Relaxed structures: GeSiC2

In GeSiC2, every Ge atom was replaced by Zr, Nb, Sn or Ta. Each began in the structure of GeSiC2, and the atoms and the lattice relaxed within its symmetry.

GeSiC2 (R3m), relaxed in r2SCAN+rVV10 (VASP):
{"group": "R3m", "cell": {"a": 3.148, "c": 16.154}, "sites": [["C", "3a", 0, 0, 0.6988], ["C", "3a", 0, 0, 0.7978], ["Ge", "3a", 0, 0, 0.1773], ["Si", "3a", 0, 0, 0.3262]]}

ZrSiC2 (R3m), unstable to distortion according to a learned potential, relaxed in r2SCAN+rVV10 (VASP):
{"group": "R3m", "cell": {"a": 3.266, "c": 18.218}, "sites": [["C", "3a", 0, 0, 0.7041], ["C", "3a", 0, 0, 0.7882], ["Si", "3a", 0, 0, 0.3314], ["Zr", "3a", 0, 0, 0.1763]]}

ZrSiC2 (R3m), unstable to distortion according to a learned potential, relaxed in rev-vdW-DF2 (VASP):
{"group": "R3m", "cell": {"a": 3.261, "c": 18.301}, "sites": [["C", "3a", 0, 0, 0.7045], ["C", "3a", 0, 0, 0.7875], ["Si", "3a", 0, 0, 0.3313], ["Zr", "3a", 0, 0, 0.1768]]}

NbSiC2 (R3m), unstable to distortion according to a learned potential, relaxed in r2SCAN+rVV10 (VASP):
{"group": "R3m", "cell": {"a": 3.166, "c": 17.551}, "sites": [["C", "3a", 0, 0, 0.2036], ["C", "3a", 0, 0, 0.2901], ["Nb", "3a", 0, 0, 0.6787], ["Si", "3a", 0, 0, 0.8277]]}

NbSiC2 (R3m), unstable to distortion according to a learned potential, relaxed in rev-vdW-DF2 (VASP):
{"group": "R3m", "cell": {"a": 3.159, "c": 17.657}, "sites": [["C", "3a", 0, 0, 0.7108], ["C", "3a", 0, 0, 0.7961], ["Nb", "3a", 0, 0, 0.3206], ["Si", "3a", 0, 0, 0.1724]]}

SnSiC2 (R3m), relaxed in r2SCAN+rVV10 (VASP):
{"group": "R3m", "cell": {"a": 3.309, "c": 17.192}, "sites": [["C", "3a", 0, 0, 0.6994], ["C", "3a", 0, 0, 0.7912], ["Si", "3a", 0, 0, 0.3305], ["Sn", "3a", 0, 0, 0.1789]]}

SnSiC2 (R3m), relaxed in rev-vdW-DF2 (VASP):
{"group": "R3m", "cell": {"a": 3.321, "c": 17.276}, "sites": [["C", "3a", 0, 0, 0.7093], ["C", "3a", 0, 0, 0.8001], ["Si", "3a", 0, 0, 0.1695], ["Sn", "3a", 0, 0, 0.321]]}

TaSiC2 (R3m), unstable to distortion according to a learned potential, relaxed in r2SCAN+rVV10 (VASP):
{"group": "R3m", "cell": {"a": 3.165, "c": 17.553}, "sites": [["C", "3a", 0, 0, 0.2093], ["C", "3a", 0, 0, 0.2968], ["Si", "3a", 0, 0, 0.6726], ["Ta", "3a", 0, 0, 0.8213]]}

TaSiC2 (R3m), unstable to distortion according to a learned potential, relaxed in rev-vdW-DF2 (VASP):
{"group": "R3m", "cell": {"a": 3.162, "c": 17.644}, "sites": [["C", "3a", 0, 0, 0.2101], ["C", "3a", 0, 0, 0.2966], ["Si", "3a", 0, 0, 0.6726], ["Ta", "3a", 0, 0, 0.8207]]}

TaSiC2 (R3m), unstable to distortion according to a learned potential, relaxed in LDA (GPAW):
{"group": "R3m", "cell": {"a": 3.121, "c": 17.459}, "sites": [["C", "3a", 0, 0, 0.7038], ["C", "3a", 0, 0, 0.7898], ["Si", "3a", 0, 0, 0.3272], ["Ta", "3a", 0, 0, 0.1792]]}

SnSiC2 (R3m), held on the lattice of GeSiC2, relaxed in r2SCAN+rVV10 (VASP):
{"group": "R3m", "cell": {"a": 3.148, "c": 16.15}, "sites": [["C", "3a", 0, 0, 0.2091], ["C", "3a", 0, 0, 0.3031], ["Si", "3a", 0, 0, 0.6696], ["Sn", "3a", 0, 0, 0.8182]]}

SnSiC2 (R3m), held on the lattice of GeSiC2, relaxed in rev-vdW-DF2 (VASP):
{"group": "R3m", "cell": {"a": 3.164, "c": 16.215}, "sites": [["C", "3a", 0, 0, 0.1972], ["C", "3a", 0, 0, 0.2906], ["Si", "3a", 0, 0, 0.8304], ["Sn", "3a", 0, 0, 0.6819]]}
